Relaxed structures: YbScSi2

Biaxial strain was applied to YbScSi2 in the (100) plane. Positive strain is tensile. Indices refer to the conventional cell of the ordered crystal (Amm2). The atoms and the rest of the lattice relaxed, so that the only stress is the imposed one.

YbScSi2 (Amm2), relaxed in PBE (VASP):
{"group": "Amm2", "cell": {"a": 3.747, "b": 4.214, "c": 10.387}, "sites": [["Sc", "2b", 0.5, 0, 0.8652], ["Si", "2a", 0, 0, 0.4214], ["Si", "2b", 0.5, 0, 0.5699], ["Yb", "2a", 0, 0, 0.1435]]}

YbScSi2 (Amm2), -0.75% biaxial strain in the (100) plane, relaxed in PBE (VASP):
{"group": "Amm2", "cell": {"a": 3.76, "b": 4.182, "c": 10.308}, "sites": [["Sc", "2b", 0.5, 0, 0.8647], ["Si", "2a", 0, 0, 0.4217], ["Si", "2b", 0.5, 0, 0.5703], ["Yb", "2a", 0, 0, 0.1434]]}

YbScSi2 (Amm2), +0.75% biaxial strain in the (100) plane, relaxed in PBE (VASP):
{"group": "Amm2", "cell": {"a": 3.734, "b": 4.245, "c": 10.463}, "sites": [["Sc", "2b", 0.5, 0, 0.8658], ["Si", "2a", 0, 0, 0.4212], ["Si", "2b", 0.5, 0, 0.5695], ["Yb", "2a", 0, 0, 0.1435]]}

YbScSi2 (Amm2), +1.5% biaxial strain in the (100) plane, relaxed in PBE (VASP):
{"group": "Amm2", "cell": {"a": 3.722, "b": 4.277, "c": 10.541}, "sites": [["Sc", "2b", 0.5, 0, 0.8664], ["Si", "2a", 0, 0, 0.421], ["Si", "2b", 0.5, 0, 0.569], ["Yb", "2a", 0, 0, 0.1436]]}

YbScSi2 (Amm2), +1.5% biaxial strain in the (100) plane, other dimensions held, relaxed in PBE (VASP):
{"group": "Amm2", "cell": {"a": 3.747, "b": 4.277, "c": 10.541}, "sites": [["Sc", "2b", 0.5, 0, 0.8666], ["Si", "2a", 0, 0, 0.4211], ["Si", "2b", 0.5, 0, 0.5688], ["Yb", "2a", 0, 0, 0.1434]]}
